Crystal record: YLuAl2O6 (Pmma)

YLuAl2O6 was derived from LaLuAl2O6 (Imm2; itself made from LaAlO3 by substitution) by rearranging the La and Lu atoms into a pattern of space group Pmma, then replacing La by Y.

How was it computed?
We optimised the atoms and lattice with plane-wave PBE in VASP, keeping the symmetry. We then ran the hybrid HSE06@PBE (GPAW) on the result.

Computing times, on virtual CPUs of a shared server
Method | k-points | One run
PBE (VASP) | 4×4×3 | not given
r2SCAN (VASP) | 4×4×3 | not given
HSE06@PBE (GPAW) | 2×3×2 | 5.8 min on 4 CPUs
One run is the wall time to compute the 20-atom cell from scratch, at fixed geometry with those k-points, plus any analysis of its bands, orbitals and charges, which differs between methods.

A machine-learned potential finds that this structure, once disturbed, distorts and gains at least 40 meV per atom. PBE (VASP): With the Lu_3 pseudopotential, Lu's bonds to O and F come out up to about 1% shorter than in all-electron runs with the same functional, and volumes up to 4% smaller.

Where are the atoms?
The crystal is orthorhombic (Pmma). Its primitive cell in extended XYZ format, in Å:
20
Lattice="5.2367 0 0 0 0 -5.2254 0 7.4904 0" pbc="T T T"
O 1.394 5.205 -3.84
O 3.997 1.46 -1.249
O 1.394 5.205 -1.249
O 3.997 1.46 -3.84
O 1.394 2.285 -3.84
O 3.997 6.03 -1.249
O 1.394 2.285 -1.249
O 3.997 6.03 -3.84
O 0.624 0 -2.545
O 3.185 3.745 -5.157
O 2.206 0 -5.157
O 4.767 3.745 -2.545
Al 0.077 5.618 -2.545
Al 2.696 1.873 -5.157
Al 2.696 5.618 -5.157
Al 0.077 1.873 -2.545
Y 0.158 3.745 -5.157
Y 5.233 0 -5.157
Lu 2.815 0 -2.545
Lu 2.576 3.745 -2.545

What is known of its stability?
At 0 K, the machine-learned potential SevenNet-0 finds it unstable, with imaginary vibration at the zone centre (down to 125i cm⁻¹).

What does the calculation predict?
Band gap (eV): PBE gives 4.51, HSE06@PBE gives 6.35
Formation energy (eV/atom): PBE gives −3.315
Volume per atom (Å³): PBE gives 10.25
Harmonic-mean electron mass (m_e): PBE gives 0.789

In PBE the gap is direct; the valence edge is mainly O p; the conduction edge is mainly Y d and Lu d.